Tetragonal Mg2YAg3 from first principles

This crystal was derived from Mg2YPd3 (P4/mmm) by replacing Pd by Ag.

Method
The geometry is from r2SCAN (our DFT code, 500 eV cutoff) under symmetry constraints. Values from the hybrid HSE06 (our DFT code) follow a separate relaxation.

Computing times, on virtual CPUs of a shared AMD EPYC server
Method | k-points | One run
r2SCAN (our DFT code) | 10×10×4 | 43 s on 1 CPU
r2SCAN+SOC (our DFT code) | 10×10×4 | 44 s on 2 CPUs
OFR2 (VASP) | 10×10×4 | not given
HSE12s (our DFT code) | 8×8×3 | 38 s on 4 CPUs
HSE06 (our DFT code) | 8×8×3 | 34 s on 4 CPUs
One run is the wall time to compute the 6-atom cell from scratch, at fixed geometry with those k-points, plus any analysis of its bands, orbitals and charges, which differs between methods.

The plasma energy is the unscreened one, from the bands' slopes on the Fermi surface, which was sampled on a fine grid of its own, and not on the k-mesh. It is not the plasmon's energy, which is shifted by transitions between bands. Among metals that have been measured, Drude fits to optical data mostly come within 10% of such values for simple and noble metals. They are up to about 40% lower for transition metals and their compounds, and lower still for strongly correlated ones. The mean over directions is a root mean square. The resistivity is only the part that phonons cause in a perfect, ordered crystal, by the Boltzmann equation with harmonic phonons and no thermal expansion. In tests, half of 74 compounds measured 1.1 to 2 times r2SCAN's value, or 1.2 to 2.1 times PBEsol's, in part from their defects. A quarter measured more, carbides often several times as much, and a few about a third less than was computed. The mean over directions is the inverse of the mean conductivity, and is near a polycrystal's value. HSE06 tends to make a metal's bands too wide and its moments too large, so a GGA is often nearer to measurement.

Structure
The crystal is tetragonal (P4/mmm). Its primitive cell in extended XYZ format, in Å:
6
Lattice="3.3626 0 0 0 3.3626 0 0 0 10.5792" pbc="T T T"
Mg 0 0 3.633
Mg 0 0 6.946
Y 0 0 0
Ag 1.681 1.681 5.29
Ag 1.681 1.681 2.045
Ag 1.681 1.681 8.534

Stability
At 0 K, r2SCAN finds no imaginary vibration in a supercell of 192 atoms.

Properties
Property | Method and value
Formation energy (eV/atom) | r2SCAN gives −0.234, HSE06 gives −0.256
Volume per atom (Å³) | r2SCAN gives 19.94, HSE06 gives 20.47
Resistivity from phonons at 300 K (mean over directions), in μΩ cm | r2SCAN gives 10.7
Drude plasma energy (mean over directions), in eV | r2SCAN gives 6.30

It has no band gap in r2SCAN. It has none in HSE12s or HSE06 either.